Crystal record: Mo3WO12 (Im-3m)

Mo3WO12 was derived from WO3 (P4/ncc) by relaxing it anew from a structure of space group Pm-3m, then replacing 75% of the W by Mo in an ordered pattern.

Structure relaxed by PBE in a DFT program. Relaxed separately: the machine-learned potential CHGNet 0.3.0 and r2SCAN.

Computing times, on virtual CPUs of a shared Intel Xeon (Granite Rapids) server
Method | k-points | One run
PBE | 5×5×5 | 26 s on 1 CPU
r2SCAN | 5×5×5 | 23 s on 1 CPU
CHGNet 0.3.0 | n/a | under 1 s on 1 CPU
One run is the wall time to compute the 16-atom cell from scratch, at fixed geometry with those k-points, plus any analysis of its bands, orbitals and charges, which differs between methods.

A machine-learned potential finds that this structure, once disturbed, distorts and gains at least 45 meV per atom. Spin-orbit coupling is left out of the properties listed below, though the crystal holds W.

Property | PBE | CHGNet 0.3.0 | r2SCAN
Band gap (eV) | 0.09 | n/a | 0.34
Formation energy (eV/atom) | −1.916 | n/a | −2.031
Volume per atom (Å³) | 13.93 | 14.27 | 13.62
Bulk modulus (GPa) | n/a | 192 | 237
Shear modulus (GPa) | n/a | 99 | 127
Debye temperature from elasticity (K) | n/a | 619 | 695

The PBE gap is so narrow that the bands may be crossed or inverted.

At 0 K, PBE finds it unstable, with imaginary vibration at the zone centre (down to 462i cm⁻¹).

data_Mo3WO12
_symmetry_space_group_name_H-M 'Im-3m'
_symmetry_Int_Tables_number 229
_cell_length_a 7.638
_cell_length_b 7.638
_cell_length_c 7.638
_cell_angle_alpha 90
_cell_angle_beta 90
_cell_angle_gamma 90
loop_
_atom_site_label
_atom_site_fract_x
_atom_site_fract_y
_atom_site_fract_z
O1 0 0.25 0.5
O2 0 0 0.2503
Mo1 0 0 0.5
W1 0 0 0

Mo has 6 O at 1.91 Å; W has 6 O at 1.91 Å.